Relaxed structures: TaW2MoSe8

In TaW2MoSe8, every Mo atom was replaced by Ti, Sn or Re. Each began in the structure of TaW2MoSe8, and the atoms and the lattice relaxed within its symmetry.

TaW2ReSe8 (Pmm2), relaxed in PBE+D3(BJ) (VASP):
{"group": "Pmm2", "cell": {"a": 3.326, "b": 12.46, "c": 5.73}, "sites": [["Re", "1c", 0.5, 0, 0.1576], ["Se", "2g", 0, 0.1304, 0.3309], ["Se", "2g", 0, 0.3655, 0.6706], ["Se", "2h", 0.5, 0.1361, 0.8337], ["Se", "2h", 0.5, 0.3632, 0.1645], ["Ta", "1b", 0, 0.5, 0.3317], ["W", "1a", 0, 0, 0.6754], ["W", "1d", 0.5, 0.5, 0.8357]]}
